Relaxed structures: CaZrN2

In CaZrN2, every Zr atom was replaced by Si, Sn or Hf. Each began in the structure of CaZrN2, and the atoms and the lattice relaxed within its symmetry.

CaZrN2 (P4/nmm), relaxed in HSE06 (VASP):
{"group": "P4/nmm", "origin": 2, "cell": {"a": 3.944, "c": 8.22}, "sites": [["Ca", "2c", 0.25, 0.25, 0.8722], ["N", "2b", 0.25, 0.75, 0.5], ["N", "2c", 0.25, 0.25, 0.1534], ["Zr", "2c", 0.25, 0.25, 0.3991]]}

CaZrN2 (P4/nmm), relaxed in LDA (Quantum ESPRESSO):
{"group": "P4/nmm", "origin": 2, "cell": {"a": 3.888, "c": 8.123}, "sites": [["Ca", "2c", 0.25, 0.25, 0.8718], ["N", "2b", 0.25, 0.75, 0.5], ["N", "2c", 0.25, 0.25, 0.1501], ["Zr", "2c", 0.25, 0.25, 0.398]]}

CaSiN2 (P4/nmm), unstable to distortion according to a learned potential, relaxed in PBEsol (VASP):
{"group": "P4/nmm", "origin": 2, "cell": {"a": 3.526, "c": 7.362}, "sites": [["Ca", "2c", 0.25, 0.25, 0.8512], ["N", "2b", 0.25, 0.75, 0.5], ["N", "2c", 0.25, 0.25, 0.172], ["Si", "2c", 0.25, 0.25, 0.4031]]}

CaSiN2 (P4/nmm), unstable to distortion according to a learned potential, relaxed in r2SCAN (VASP):
{"group": "P4/nmm", "origin": 2, "cell": {"a": 3.529, "c": 7.396}, "sites": [["Ca", "2c", 0.25, 0.25, 0.8504], ["N", "2b", 0.25, 0.75, 0.5], ["N", "2c", 0.25, 0.25, 0.1746], ["Si", "2c", 0.25, 0.25, 0.4036]]}

CaSiN2 (P4/nmm), unstable to distortion according to a learned potential, relaxed in LDA (Quantum ESPRESSO):
{"group": "P4/nmm", "origin": 2, "cell": {"a": 3.495, "c": 7.274}, "sites": [["Ca", "2c", 0.25, 0.25, 0.8514], ["N", "2b", 0.25, 0.75, 0.5], ["N", "2c", 0.25, 0.25, 0.1711], ["Si", "2c", 0.25, 0.25, 0.4032]]}

CaSnN2 (P4/nmm), unstable to distortion according to a learned potential, relaxed in PBEsol (VASP):
{"group": "P4/nmm", "origin": 2, "cell": {"a": 3.88, "c": 8.295}, "sites": [["Ca", "2c", 0.25, 0.25, 0.8742], ["N", "2b", 0.25, 0.75, 0.5], ["N", "2c", 0.25, 0.25, 0.1444], ["Sn", "2c", 0.25, 0.25, 0.3895]]}

CaSnN2 (P4/nmm), unstable to distortion according to a learned potential, relaxed in r2SCAN (VASP):
{"group": "P4/nmm", "origin": 2, "cell": {"a": 3.892, "c": 8.318}, "sites": [["Ca", "2c", 0.25, 0.25, 0.8731], ["N", "2b", 0.25, 0.75, 0.5], ["N", "2c", 0.25, 0.25, 0.1464], ["Sn", "2c", 0.25, 0.25, 0.3909]]}

CaSnN2 (P4/nmm), unstable to distortion according to a learned potential, relaxed in LDA (Quantum ESPRESSO):
{"group": "P4/nmm", "origin": 2, "cell": {"a": 3.84, "c": 8.226}, "sites": [["Ca", "2c", 0.25, 0.25, 0.8746], ["N", "2b", 0.25, 0.75, 0.5], ["N", "2c", 0.25, 0.25, 0.1434], ["Sn", "2c", 0.25, 0.25, 0.3889]]}

CaHfN2 (P4/nmm), relaxed in PBEsol (VASP):
{"group": "P4/nmm", "origin": 2, "cell": {"a": 3.905, "c": 8.097}, "sites": [["Ca", "2c", 0.25, 0.25, 0.8701], ["Hf", "2c", 0.25, 0.25, 0.401], ["N", "2b", 0.25, 0.75, 0.5], ["N", "2c", 0.25, 0.25, 0.1535]]}

CaHfN2 (P4/nmm), relaxed in r2SCAN (VASP):
{"group": "P4/nmm", "origin": 2, "cell": {"a": 3.924, "c": 8.14}, "sites": [["Ca", "2c", 0.25, 0.25, 0.8701], ["Hf", "2c", 0.25, 0.25, 0.4013], ["N", "2b", 0.25, 0.75, 0.5], ["N", "2c", 0.25, 0.25, 0.1551]]}

CaHfN2 (P4/nmm), relaxed in LDA (Quantum ESPRESSO):
{"group": "P4/nmm", "origin": 2, "cell": {"a": 3.873, "c": 8.071}, "sites": [["Ca", "2c", 0.25, 0.25, 0.8714], ["Hf", "2c", 0.25, 0.25, 0.3997], ["N", "2b", 0.25, 0.75, 0.5], ["N", "2c", 0.25, 0.25, 0.1517]]}

CaSnN2 (P4/nmm), held on the lattice of CaZrN2, relaxed in HSE06 (VASP):
{"group": "P4/nmm", "origin": 2, "cell": {"a": 3.944, "c": 8.219}, "sites": [["Ca", "2c", 0.25, 0.25, 0.8734], ["N", "2b", 0.25, 0.75, 0.5], ["N", "2c", 0.25, 0.25, 0.1473], ["Sn", "2c", 0.25, 0.25, 0.3927]]}

CaSnN2 (P4/nmm), held on the lattice of CaZrN2, relaxed in PBEsol (VASP):
{"group": "P4/nmm", "origin": 2, "cell": {"a": 3.929, "c": 8.177}, "sites": [["Ca", "2c", 0.25, 0.25, 0.8724], ["N", "2b", 0.25, 0.75, 0.5], ["N", "2c", 0.25, 0.25, 0.1434], ["Sn", "2c", 0.25, 0.25, 0.3904]]}

CaSnN2 (P4/nmm), held on the lattice of CaZrN2, relaxed in r2SCAN (VASP):
{"group": "P4/nmm", "origin": 2, "cell": {"a": 3.955, "c": 8.231}, "sites": [["Ca", "2c", 0.25, 0.25, 0.8721], ["N", "2b", 0.25, 0.75, 0.5], ["N", "2c", 0.25, 0.25, 0.146], ["Sn", "2c", 0.25, 0.25, 0.3921]]}

CaSnN2 (P4/nmm), held on the lattice of CaZrN2, relaxed in LDA (Quantum ESPRESSO):
{"group": "P4/nmm", "origin": 2, "cell": {"a": 3.888, "c": 8.123}, "sites": [["Ca", "2c", 0.25, 0.25, 0.873], ["N", "2b", 0.25, 0.75, 0.5], ["N", "2c", 0.25, 0.25, 0.1426], ["Sn", "2c", 0.25, 0.25, 0.3899]]}
